Relaxed structures: Ta2NbMo3

Biaxial strain was applied to Ta2NbMo3 in the (001) plane. Positive strain is tensile. The atoms and the rest of the lattice relaxed, so that the only stress is the imposed one.

Ta2NbMo3 (I4/mmm), relaxed in r2SCAN (VASP):
{"group": "I4/mmm", "cell": {"a": 4.549, "c": 19.348}, "sites": [["Mo", "4d", 0, 0.5, 0.25], ["Mo", "8g", 0, 0.5, 0.0834], ["Nb", "4e", 0, 0, 0.3331], ["Ta", "2a", 0, 0, 0], ["Ta", "2b", 0, 0, 0.5], ["Ta", "4e", 0, 0, 0.1664]]}

Ta2NbMo3 (I4/mmm), relaxed in PBEsol (VASP):
{"group": "I4/mmm", "cell": {"a": 4.515, "c": 19.209}, "sites": [["Mo", "4d", 0, 0.5, 0.25], ["Mo", "8g", 0, 0.5, 0.0834], ["Nb", "4e", 0, 0, 0.3332], ["Ta", "2a", 0, 0, 0], ["Ta", "2b", 0, 0, 0.5], ["Ta", "4e", 0, 0, 0.1665]]}

Ta2NbMo3 (I4/mmm), -0.75% biaxial strain in the (001) plane, relaxed in r2SCAN (VASP):
{"group": "I4/mmm", "cell": {"a": 4.515, "c": 19.465}, "sites": [["Mo", "4d", 0, 0.5, 0.25], ["Mo", "8g", 0, 0.5, 0.0834], ["Nb", "4e", 0, 0, 0.3331], ["Ta", "2a", 0, 0, 0], ["Ta", "2b", 0, 0, 0.5], ["Ta", "4e", 0, 0, 0.1664]]}

Ta2NbMo3 (I4/mmm), -0.75% biaxial strain in the (001) plane, relaxed in PBEsol (VASP):
{"group": "I4/mmm", "cell": {"a": 4.481, "c": 19.321}, "sites": [["Mo", "4d", 0, 0.5, 0.25], ["Mo", "8g", 0, 0.5, 0.0835], ["Nb", "4e", 0, 0, 0.3332], ["Ta", "2a", 0, 0, 0], ["Ta", "2b", 0, 0, 0.5], ["Ta", "4e", 0, 0, 0.1665]]}

Ta2NbMo3 (I4/mmm), -1.5% biaxial strain in the (001) plane, relaxed in r2SCAN (VASP):
{"group": "I4/mmm", "cell": {"a": 4.481, "c": 19.583}, "sites": [["Mo", "4d", 0, 0.5, 0.25], ["Mo", "8g", 0, 0.5, 0.0834], ["Nb", "4e", 0, 0, 0.3331], ["Ta", "2a", 0, 0, 0], ["Ta", "2b", 0, 0, 0.5], ["Ta", "4e", 0, 0, 0.1664]]}

Ta2NbMo3 (I4/mmm), -1.5% biaxial strain in the (001) plane, relaxed in PBEsol (VASP):
{"group": "I4/mmm", "cell": {"a": 4.448, "c": 19.439}, "sites": [["Mo", "4d", 0, 0.5, 0.25], ["Mo", "8g", 0, 0.5, 0.0835], ["Nb", "4e", 0, 0, 0.3332], ["Ta", "2a", 0, 0, 0], ["Ta", "2b", 0, 0, 0.5], ["Ta", "4e", 0, 0, 0.1665]]}

Ta2NbMo3 (I4/mmm), -2.25% biaxial strain in the (001) plane, relaxed in r2SCAN (VASP):
{"group": "I4/mmm", "cell": {"a": 4.446, "c": 19.703}, "sites": [["Mo", "4d", 0, 0.5, 0.25], ["Mo", "8g", 0, 0.5, 0.0835], ["Nb", "4e", 0, 0, 0.3331], ["Ta", "2a", 0, 0, 0], ["Ta", "2b", 0, 0, 0.5], ["Ta", "4e", 0, 0, 0.1664]]}

Ta2NbMo3 (I4/mmm), -2.25% biaxial strain in the (001) plane, relaxed in PBEsol (VASP):
{"group": "I4/mmm", "cell": {"a": 4.414, "c": 19.564}, "sites": [["Mo", "4d", 0, 0.5, 0.25], ["Mo", "8g", 0, 0.5, 0.0835], ["Nb", "4e", 0, 0, 0.3332], ["Ta", "2a", 0, 0, 0], ["Ta", "2b", 0, 0, 0.5], ["Ta", "4e", 0, 0, 0.1665]]}

Ta2NbMo3 (I4/mmm), -2.25% biaxial strain in the (001) plane, other dimensions held, relaxed in r2SCAN (VASP):
{"group": "I4/mmm", "cell": {"a": 4.446, "c": 19.348}, "sites": [["Mo", "4d", 0, 0.5, 0.25], ["Mo", "8g", 0, 0.5, 0.0835], ["Nb", "4e", 0, 0, 0.3331], ["Ta", "2a", 0, 0, 0], ["Ta", "2b", 0, 0, 0.5], ["Ta", "4e", 0, 0, 0.1664]]}

Ta2NbMo3 (I4/mmm), -2.25% biaxial strain in the (001) plane, other dimensions held, relaxed in PBEsol (VASP):
{"group": "I4/mmm", "cell": {"a": 4.414, "c": 19.209}, "sites": [["Mo", "4d", 0, 0.5, 0.25], ["Mo", "8g", 0, 0.5, 0.0835], ["Nb", "4e", 0, 0, 0.3332], ["Ta", "2a", 0, 0, 0], ["Ta", "2b", 0, 0, 0.5], ["Ta", "4e", 0, 0, 0.1665]]}
